Relaxed structures: Ga3AlO6

Biaxial strain was applied to Ga3AlO6 in the (001) plane. Positive strain is tensile. Indices refer to the conventional cell of the ordered crystal (Cm). The atoms and the rest of the lattice relaxed, so that the only stress is the imposed one.

Ga3AlO6 (Cm), -0.5% biaxial strain in the (001) plane, relaxed in PBEsol (VASP):
{"group": "Cm", "cell": {"a": 12.087, "b": 2.991, "c": 5.792, "beta": 103.9}, "sites": [["Al", "2a", 0.3408, 0, 0.6837], ["Ga", "2a", 0.0899, 0, 0.7956], ["Ga", "2a", 0.159, 0.5, 0.3173], ["Ga", "2a", 0.4048, 0.5, 0.1995], ["O", "2a", 0.1693, 0, 0.1094], ["O", "2a", 0.1765, 0, 0.5683], ["O", "2a", 0.3291, 0.5, 0.4463], ["O", "2a", 0.3356, 0.5, 0.881], ["O", "2a", 0.4957, 0, 0.2555], ["O", "2a", 0.4995, 0, 0.7434]]}

Ga3AlO6 (Cm), -1% biaxial strain in the (001) plane, relaxed in PBEsol (VASP):
{"group": "Cm", "cell": {"a": 12.027, "b": 2.976, "c": 5.809, "beta": 103.83}, "sites": [["Al", "2a", 0.1591, 0.5, 0.3171], ["Ga", "2a", 0.0966, 0, 0.8024], ["Ga", "2a", 0.3413, 0, 0.6819], ["Ga", "2a", 0.4089, 0.5, 0.2022], ["O", "2a", 0.0001, 0.5, 0.2551], ["O", "2a", 0.0049, 0.5, 0.7463], ["O", "2a", 0.1656, 0, 0.1199], ["O", "2a", 0.1705, 0, 0.5528], ["O", "2a", 0.3239, 0.5, 0.4325], ["O", "2a", 0.3292, 0.5, 0.8896]]}

Ga3AlO6 (Cm), -1.5% biaxial strain in the (001) plane, other dimensions held, relaxed in PBEsol (VASP):
{"group": "Cm", "cell": {"a": 11.966, "b": 2.961, "c": 5.77, "beta": 103.76}, "sites": [["Al", "2a", 0.1594, 0.5, 0.317], ["Ga", "2a", 0.0969, 0, 0.8026], ["Ga", "2a", 0.341, 0, 0.6822], ["Ga", "2a", 0.4088, 0.5, 0.2021], ["O", "2a", 0.0004, 0.5, 0.2541], ["O", "2a", 0.0046, 0.5, 0.7468], ["O", "2a", 0.1672, 0, 0.1199], ["O", "2a", 0.1701, 0, 0.5517], ["O", "2a", 0.3243, 0.5, 0.4336], ["O", "2a", 0.3274, 0.5, 0.8899]]}
